Relaxed structures: Sc2Se2Te

Biaxial strain was applied to a sheet of Sc2Se2Te in its plane. Positive strain is tensile. Only the atoms relaxed in the strained cells.

A sheet of Sc2Se2Te, relaxed in PBE (VASP):
5
Lattice="-1.9751 -3.4209 0 3.9502 0 0 0 0 19.4676" pbc="T T F"
Te 0 0 6.492
Sc 1.975 -1.14 8.159
Se 0 -2.281 9.886
Sc 0 0 11.66
Se 1.975 -1.14 12.968

A sheet of Sc2Se2Te, -1.5% biaxial strain in its plane, relaxed in PBE (VASP):
5
Lattice="-1.9456 -3.3698 0 3.8911 0 0 0 0 19.4676" pbc="T T F"
Te 0 0 6.449
Sc 1.946 -1.123 8.145
Se 0 -2.247 9.886
Sc 0 0 11.671
Se 1.946 -1.123 13.014

A sheet of Sc2Se2Te, -0.75% biaxial strain in its plane, relaxed in PBE (VASP):
5
Lattice="-1.9604 -3.3955 0 3.9208 0 0 0 0 19.4676" pbc="T T F"
Te 0 0 6.47
Sc 1.96 -1.132 8.152
Se 0 -2.264 9.886
Sc 0 0 11.665
Se 1.96 -1.132 12.991

A sheet of Sc2Se2Te, +0.75% biaxial strain in its plane, relaxed in PBE (VASP):
5
Lattice="-1.99 -3.4468 0 3.98 0 0 0 0 19.4676" pbc="T T F"
Te 0 0 6.515
Sc 1.99 -1.149 8.165
Se 0 -2.298 9.886
Sc 0 0 11.654
Se 1.99 -1.149 12.945

A sheet of Sc2Se2Te, +1.5% biaxial strain in its plane, relaxed in PBE (VASP):
5
Lattice="-2.0048 -3.4724 0 4.0096 0 0 0 0 19.4676" pbc="T T F"
Te 0 0 6.537
Sc 2.005 -1.157 8.172
Se 0 -2.315 9.886
Sc 0 0 11.649
Se 2.005 -1.157 12.921
